CuScSeTe (R3m)

CuScSeTe was modelled from CuGaSeTe (R3m) by replacing Ga by Sc.

r2SCAN: meta-GGA DFT (VASP), gave the structure
HSE06: hybrid DFT (VASP), at the r2SCAN geometry
PBEsol: plane-wave DFT (GPAW), relaxed for itself
PET-OMat-S: machine-learned potential, relaxed for itself

Computing times, on virtual CPUs of a shared AMD EPYC server
Method | k-points | One run
r2SCAN (VASP) | 10×10×10 | not given
r2SCAN (GPAW) | 10×10×10 | 8.8 min on 8 CPUs
PBEsol (GPAW) | 10×10×10 | 3.3 min on 4 CPUs
MN12-L (VASP) | 10×10×10 | not given
r2SCAN+rVV10 (VASP) | 10×10×10 | not given
HSE06 (VASP) | 6×6×6 | not given
PET-OMat-S | n/a | under 1 s on 1 CPU
One run is the wall time to compute the 4-atom cell from scratch, at fixed geometry with those k-points, plus any analysis of its bands, orbitals and charges, which differs between methods.

Spin-orbit coupling is left out of the properties listed below, though the crystal holds Te.

data_CuScSeTe
_symmetry_space_group_name_H-M 'R3m'
_symmetry_Int_Tables_number 160
_cell_length_a 4.343
_cell_length_b 4.343
_cell_length_c 19.877
_cell_angle_alpha 90
_cell_angle_beta 90
_cell_angle_gamma 120
loop_
_atom_site_label
_atom_site_fract_x
_atom_site_fract_y
_atom_site_fract_z
Cu1 0 0 0.0033
Sc1 0 0 0.5003
Se1 0 0 0.8749
Te1 0 0 0.3646

Sc has 3 Se at 2.64 and 1 Te at 2.70 Å; Cu has 1 Se at 2.55 and 3 Te at 2.57 Å.

Property | Method and value
Band gap (eV) | r2SCAN gives 0.19, HSE06 gives 0.68, PBEsol gives 0.10
Formation energy (eV/atom) | r2SCAN gives −0.929, PBEsol gives −0.737, PET-OMat-S gives −0.781
Volume per atom (Å³) | r2SCAN gives 27.06, PBEsol gives 26.18, PET-OMat-S gives 27.42
Bulk modulus (GPa) | PET-OMat-S gives 50

At 0 K, PET-OMat-S finds no imaginary vibration in a supercell of 16 atoms.